Relaxed structures: Ag3SI

In Ag3SI, one S atom in 7 was replaced by N, Cl or As. All runs used one cell of 35 atoms, in which the atoms and the lattice relaxed.

Ag3SI (R3), relaxed in r2SCAN+rVV10:
{"group": "R3", "cell": {"a": 6.87, "c": 8.437}, "sites": [["Ag", "9b", 0.0567, 0.4624, 0], ["I", "3a", 0, 0, 0.0126], ["S", "3a", 0, 0, 0.5613]]}

Ag3SI (R3), relaxed in HSE06:
{"group": "R3", "cell": {"a": 6.984, "c": 8.617}, "sites": [["Ag", "9b", 0.0443, 0.4539, 0.0007], ["I", "3a", 0, 0, 0.0244], ["S", "3a", 0, 0, 0.5475]]}

N substituting for S in Ag3SI (R3), 1 in 7, relaxed in r2SCAN:
{"group": "R3", "cell": {"a": 18.257, "c": 8.393}, "sites": [["Ag", "9b", 0.0236, 0.9148, 0.3078], ["Ag", "9b", 0.0394, 0.1811, 0.0127], ["Ag", "9b", 0.0475, 0.3352, 0.6658], ["Ag", "9b", 0.1045, 0.0175, 0.6112], ["Ag", "9b", 0.105, 0.7211, 0.029], ["Ag", "9b", 0.1359, 0.8015, 0.3507], ["Ag", "9b", 0.1849, 0.7637, 0.6642], ["I", "3a", 0, 0, 0.9437], ["I", "9b", 0.05, 0.8099, 0.6625], ["I", "9b", 0.1362, 0.4214, 0.9846], ["N", "3a", 0, 0, 0.4528], ["S", "9b", 0.045, 0.8162, 0.1361], ["S", "9b", 0.1481, 0.4363, 0.4375]]}

N substituting for S in Ag3SI (R3), 1 in 7, relaxed in PBEsol:
{"group": "R3", "cell": {"a": 17.916, "c": 8.191}, "sites": [["Ag", "9b", 0.024, 0.9128, 0.298], ["Ag", "9b", 0.0337, 0.1757, 0.0162], ["Ag", "9b", 0.0473, 0.3376, 0.679], ["Ag", "9b", 0.1042, 0.0177, 0.6062], ["Ag", "9b", 0.1129, 0.7212, 0.0276], ["Ag", "9b", 0.1305, 0.7969, 0.3543], ["Ag", "9b", 0.1826, 0.7675, 0.6749], ["I", "3a", 0, 0, 0.9345], ["I", "9b", 0.0502, 0.8133, 0.6637], ["I", "9b", 0.135, 0.4235, 0.9929], ["N", "3a", 0, 0, 0.4393], ["S", "9b", 0.0483, 0.8154, 0.1219], ["S", "9b", 0.1495, 0.4353, 0.4349]]}

N substituting for S in Ag3SI (R3), 1 in 7, relaxed in r2SCAN+rVV10:
{"group": "R3", "cell": {"a": 18.087, "c": 8.321}, "sites": [["Ag", "9b", 0.0027, 0.5314, 0.0216], ["Ag", "9b", 0.0241, 0.9135, 0.3035], ["Ag", "9b", 0.0386, 0.1808, 0.0129], ["Ag", "9b", 0.0483, 0.3353, 0.6649], ["Ag", "9b", 0.1046, 0.0188, 0.6083], ["Ag", "9b", 0.1074, 0.7194, 0.0326], ["Ag", "9b", 0.1846, 0.7653, 0.6675], ["I", "3a", 0, 0, 0.9411], ["I", "9b", 0.049, 0.811, 0.6677], ["I", "9b", 0.1359, 0.4225, 0.9874], ["N", "3a", 0, 0, 0.4457], ["S", "9b", 0.046, 0.8147, 0.1301], ["S", "9b", 0.1482, 0.4361, 0.4355]]}

N substituting for S in Ag3SI (R3), 1 in 7, relaxed in HSE06:
{"group": "R3", "cell": {"a": 18.433, "c": 8.406}, "sites": [["Ag", "9b", 0.0002, 0.377, 0.6697], ["Ag", "9b", 0.0178, 0.1045, 0.3796], ["Ag", "9b", 0.0439, 0.606, 0.3101], ["Ag", "9b", 0.0871, 0.5694, 0.6644], ["Ag", "9b", 0.1073, 0.0824, 0.6862], ["Ag", "9b", 0.1366, 0.803, 0.3133], ["Ag", "9b", 0.1855, 0.0479, 0.0043], ["I", "3a", 0, 0, 0.0452], ["I", "9b", 0.0485, 0.2446, 0.6912], ["I", "9b", 0.1394, 0.7137, 0.0111], ["N", "3a", 0, 0, 0.5353], ["S", "9b", 0.0461, 0.2313, 0.2258], ["S", "9b", 0.151, 0.7105, 0.5233]]}

Cl substituting for S in Ag3SI (R3), 1 in 7, relaxed in r2SCAN:
{"group": "R3", "cell": {"a": 18.233, "c": 8.767}, "sites": [["Ag", "9b", 0.0014, 0.3733, 0.318], ["Ag", "9b", 0.0061, 0.0918, 0.7283], ["Ag", "9b", 0.0335, 0.1813, 0.0248], ["Ag", "9b", 0.0617, 0.8996, 0.3414], ["Ag", "9b", 0.0929, 0.7132, 0.9671], ["Ag", "9b", 0.1448, 0.7991, 0.2997], ["Ag", "9b", 0.1784, 0.7695, 0.6593], ["Cl", "3a", 0, 0, 0.4331], ["I", "3a", 0, 0, 0.0309], ["I", "9b", 0.0466, 0.8222, 0.6396], ["I", "9b", 0.1481, 0.4328, 0.9865], ["S", "9b", 0.0485, 0.8074, 0.0929], ["S", "9b", 0.1413, 0.4237, 0.4486]]}

Cl substituting for S in Ag3SI (R3), 1 in 7, relaxed in PBEsol:
{"group": "R3", "cell": {"a": 17.961, "c": 8.492}, "sites": [["Ag", "9b", 0.0041, 0.0922, 0.7262], ["Ag", "9b", 0.0321, 0.1793, 0.0287], ["Ag", "9b", 0.038, 0.337, 0.6545], ["Ag", "9b", 0.0651, 0.9006, 0.3404], ["Ag", "9b", 0.0973, 0.714, 0.9739], ["Ag", "9b", 0.1393, 0.7936, 0.2978], ["Ag", "9b", 0.1799, 0.7762, 0.664], ["Cl", "3a", 0, 0, 0.4281], ["I", "3a", 0, 0, 0.0203], ["I", "9b", 0.0467, 0.8247, 0.6438], ["I", "9b", 0.1483, 0.4318, 0.9912], ["S", "9b", 0.0455, 0.8071, 0.085], ["S", "9b", 0.1414, 0.422, 0.4393]]}

Cl substituting for S in Ag3SI (R3), 1 in 7, relaxed in r2SCAN+rVV10:
{"group": "R3", "cell": {"a": 18.125, "c": 8.616}, "sites": [["Ag", "9b", 0.0007, 0.3721, 0.6817], ["Ag", "9b", 0.0115, 0.535, 0.0341], ["Ag", "9b", 0.0458, 0.7596, 0.6964], ["Ag", "9b", 0.0753, 0.5616, 0.6721], ["Ag", "9b", 0.0917, 0.0058, 0.2761], ["Ag", "9b", 0.1622, 0.1007, 0.6575], ["Ag", "9b", 0.1811, 0.0331, 0.9758], ["Cl", "3a", 0, 0, 0.5682], ["I", "3a", 0, 0, 0.9698], ["I", "9b", 0.0493, 0.2337, 0.6759], ["I", "9b", 0.1542, 0.7135, 0.0231], ["S", "9b", 0.0505, 0.2426, 0.2232], ["S", "9b", 0.1417, 0.7144, 0.5772]]}

Cl substituting for S in Ag3SI (R3), 1 in 7, relaxed in HSE06:
{"group": "R3", "cell": {"a": 18.409, "c": 8.842}, "sites": [["Ag", "9b", 0.0053, 0.3748, 0.3201], ["Ag", "9b", 0.0078, 0.094, 0.7228], ["Ag", "9b", 0.0368, 0.1807, 0.0243], ["Ag", "9b", 0.0654, 0.904, 0.3427], ["Ag", "9b", 0.095, 0.716, 0.9724], ["Ag", "9b", 0.1507, 0.7995, 0.2996], ["Ag", "9b", 0.1729, 0.7633, 0.6547], ["Cl", "3a", 0, 0, 0.4244], ["I", "3a", 0, 0, 0.0186], ["I", "9b", 0.0471, 0.8224, 0.6338], ["I", "9b", 0.1458, 0.4308, 0.9772], ["S", "9b", 0.0495, 0.8064, 0.1055], ["S", "9b", 0.142, 0.4249, 0.4602]]}

As substituting for S in Ag3SI (R3), 1 in 7, relaxed in r2SCAN:
{"group": "R3", "cell": {"a": 18.455, "c": 8.426}, "sites": [["Ag", "9b", 0.0023, 0.3786, 0.6704], ["Ag", "9b", 0.0107, 0.5369, 0.0042], ["Ag", "9b", 0.0478, 0.613, 0.3416], ["Ag", "9b", 0.0914, 0.57, 0.6679], ["Ag", "9b", 0.0956, 0.0071, 0.3438], ["Ag", "9b", 0.1562, 0.0953, 0.6463], ["Ag", "9b", 0.1819, 0.0417, 0.9939], ["As", "3a", 0, 0, 0.5856], ["I", "3a", 0, 0, 0.0183], ["I", "9b", 0.048, 0.2435, 0.6857], ["I", "9b", 0.1414, 0.7187, 0.0078], ["S", "9b", 0.0465, 0.2342, 0.2253], ["S", "9b", 0.1445, 0.7161, 0.5509]]}

As substituting for S in Ag3SI (R3), 1 in 7, relaxed in PBEsol:
{"group": "R3", "cell": {"a": 18.136, "c": 8.185}, "sites": [["Ag", "9b", 0.0129, 0.0974, 0.6623], ["Ag", "9b", 0.0393, 0.1794, 0.004], ["Ag", "9b", 0.0453, 0.3398, 0.6669], ["Ag", "9b", 0.0642, 0.9063, 0.346], ["Ag", "9b", 0.1057, 0.7177, 0.9983], ["Ag", "9b", 0.1355, 0.7938, 0.3342], ["Ag", "9b", 0.1884, 0.768, 0.6697], ["As", "3a", 0, 0, 0.4088], ["I", "3a", 0, 0, 0.9885], ["I", "9b", 0.0512, 0.8083, 0.6594], ["I", "9b", 0.1392, 0.4239, 0.9857], ["S", "9b", 0.0496, 0.8105, 0.1026], ["S", "9b", 0.1449, 0.4314, 0.4327]]}

As substituting for S in Ag3SI (R3), 1 in 7, relaxed in r2SCAN+rVV10:
{"group": "R3", "cell": {"a": 18.307, "c": 8.329}, "sites": [["Ag", "9b", 0.0074, 0.095, 0.6559], ["Ag", "9b", 0.041, 0.1823, 0.0058], ["Ag", "9b", 0.0464, 0.3365, 0.6631], ["Ag", "9b", 0.0614, 0.9042, 0.3524], ["Ag", "9b", 0.1019, 0.7183, 0.9948], ["Ag", "9b", 0.1384, 0.7958, 0.3315], ["Ag", "9b", 0.1894, 0.7645, 0.667], ["As", "3a", 0, 0, 0.4084], ["I", "3a", 0, 0, 0.9832], ["I", "9b", 0.0522, 0.8084, 0.6612], ["I", "9b", 0.1381, 0.4231, 0.9844], ["S", "9b", 0.0496, 0.8111, 0.1105], ["S", "9b", 0.1456, 0.4323, 0.437]]}

As substituting for S in Ag3SI (R3), 1 in 7, relaxed in HSE06:
{"group": "R3", "cell": {"a": 18.636, "c": 8.468}, "sites": [["Ag", "9b", 0.0003, 0.3757, 0.3298], ["Ag", "9b", 0.0086, 0.0978, 0.6641], ["Ag", "9b", 0.0461, 0.1814, 0.0024], ["Ag", "9b", 0.0636, 0.9097, 0.3497], ["Ag", "9b", 0.1028, 0.7244, 0.9888], ["Ag", "9b", 0.1444, 0.7963, 0.3268], ["Ag", "9b", 0.1843, 0.7605, 0.6638], ["As", "3a", 0, 0, 0.4286], ["I", "3a", 0, 0, 0.9895], ["I", "9b", 0.0517, 0.8082, 0.649], ["I", "9b", 0.1378, 0.4235, 0.9735], ["S", "9b", 0.0494, 0.81, 0.1233], ["S", "9b", 0.1454, 0.4327, 0.4504]]}
